Relaxed structures: Ga3AlSb4

In Ga3AlSb4, one Ga atom in 9 (site 2 of 2) was replaced by Mg, Cd or In. All runs used one cell of 24 atoms, in which the atoms and the lattice relaxed.

Ga3AlSb4 (I222), relaxed in r2SCAN (VASP):
{"group": "I222", "cell": {"a": 3.15, "b": 7.712, "c": 15.447}, "sites": [["Al", "2b", 0, 0.5, 0.5], ["Ga", "2d", 0, 0.5, 0], ["Ga", "4i", 0, 0, 0.25], ["Sb", "8k", 0.2493, 0.2522, 0.3769]]}

Ga3AlSb4 (I222), relaxed in PBEsol (VASP):
{"group": "I222", "cell": {"a": 3.097, "b": 7.675, "c": 15.396}, "sites": [["Al", "2b", 0, 0.5, 0.5], ["Ga", "2d", 0, 0.5, 0], ["Ga", "4i", 0, 0, 0.2501], ["Sb", "8k", 0.2495, 0.2482, 0.8765]]}

Mg substituting for Ga (site 2 of 2) in Ga3AlSb4 (I222), 1 in 9, relaxed in r2SCAN (VASP):
{"group": "I222", "cell": {"a": 7.722, "b": 9.46, "c": 15.499}, "sites": [["Al", "2d", 0, 0.5, 0], ["Al", "4g", 0, 0.1543, 0], ["Ga", "4h", 0, 0.1434, 0.5], ["Ga", "4i", 0, 0, 0.2485], ["Ga", "8k", 0.0035, 0.312, 0.7503], ["Mg", "2b", 0, 0.5, 0.5], ["Sb", "8k", 0.239, 0.417, 0.1271], ["Sb", "8k", 0.2463, 0.2522, 0.3835], ["Sb", "8k", 0.2493, 0.0877, 0.1282]]}

Mg substituting for Ga (site 2 of 2) in Ga3AlSb4 (I222), 1 in 9, relaxed in PBEsol (VASP):
{"group": "I222", "cell": {"a": 7.695, "b": 9.311, "c": 15.425}, "sites": [["Al", "2d", 0, 0.5, 0], ["Al", "4g", 0, 0.1624, 0], ["Ga", "4h", 0, 0.1477, 0.5], ["Ga", "4i", 0, 0, 0.2496], ["Ga", "8k", 0.0042, 0.3233, 0.7501], ["Mg", "2b", 0, 0.5, 0.5], ["Sb", "8k", 0.2423, 0.4175, 0.1263], ["Sb", "8k", 0.2452, 0.0866, 0.1274], ["Sb", "8k", 0.2462, 0.252, 0.3807]]}

Cd substituting for Ga (site 2 of 2) in Ga3AlSb4 (I222), 1 in 9, relaxed in r2SCAN (VASP):
{"group": "I222", "cell": {"a": 7.737, "b": 9.475, "c": 15.5}, "sites": [["Al", "2d", 0, 0.5, 0], ["Al", "4g", 0, 0.1562, 0], ["Cd", "2b", 0, 0.5, 0.5], ["Ga", "4h", 0, 0.1449, 0.5], ["Ga", "4i", 0, 0, 0.251], ["Ga", "8k", 0.0023, 0.3154, 0.75], ["Sb", "8k", 0.2402, 0.4166, 0.1267], ["Sb", "8k", 0.2448, 0.0865, 0.1291], ["Sb", "8k", 0.2489, 0.2503, 0.3821]]}

Cd substituting for Ga (site 2 of 2) in Ga3AlSb4 (I222), 1 in 9, relaxed in PBEsol (VASP):
{"group": "I222", "cell": {"a": 7.712, "b": 9.305, "c": 15.422}, "sites": [["Al", "2d", 0, 0.5, 0], ["Al", "4g", 0, 0.1666, 0], ["Cd", "2b", 0, 0.5, 0.5], ["Ga", "4h", 0, 0.1537, 0.5], ["Ga", "4i", 0, 0, 0.2518], ["Ga", "8k", 0.003, 0.3311, 0.7495], ["Sb", "8k", 0.2409, 0.0847, 0.1272], ["Sb", "8k", 0.2446, 0.4161, 0.1251], ["Sb", "8k", 0.2496, 0.2499, 0.378]]}

In substituting for Ga (site 2 of 2) in Ga3AlSb4 (I222), 1 in 9, relaxed in r2SCAN (VASP):
{"group": "I222", "cell": {"a": 7.764, "b": 9.511, "c": 15.489}, "sites": [["Al", "2d", 0, 0.5, 0], ["Al", "4g", 0, 0.194, 0], ["Ga", "4h", 0, 0.1538, 0.5], ["Ga", "4i", 0, 0, 0.2525], ["Ga", "8k", 0.0079, 0.3474, 0.749], ["In", "2b", 0, 0.5, 0.5], ["Sb", "8k", 0.2298, 0.0889, 0.1251], ["Sb", "8k", 0.2464, 0.2508, 0.3746], ["Sb", "8k", 0.2487, 0.4167, 0.124]]}

In substituting for Ga (site 2 of 2) in Ga3AlSb4 (I222), 1 in 9, relaxed in PBEsol (VASP):
{"group": "I222", "cell": {"a": 7.733, "b": 9.307, "c": 15.47}, "sites": [["Al", "2d", 0, 0.5, 0], ["Al", "4g", 0, 0.1699, 0], ["Ga", "4h", 0, 0.1545, 0.5], ["Ga", "4i", 0, 0, 0.255], ["Ga", "8k", 0.0031, 0.3349, 0.7495], ["In", "2b", 0, 0.5, 0.5], ["Sb", "8k", 0.2356, 0.0855, 0.1284], ["Sb", "8k", 0.2452, 0.416, 0.1241], ["Sb", "8k", 0.2495, 0.2501, 0.3772]]}
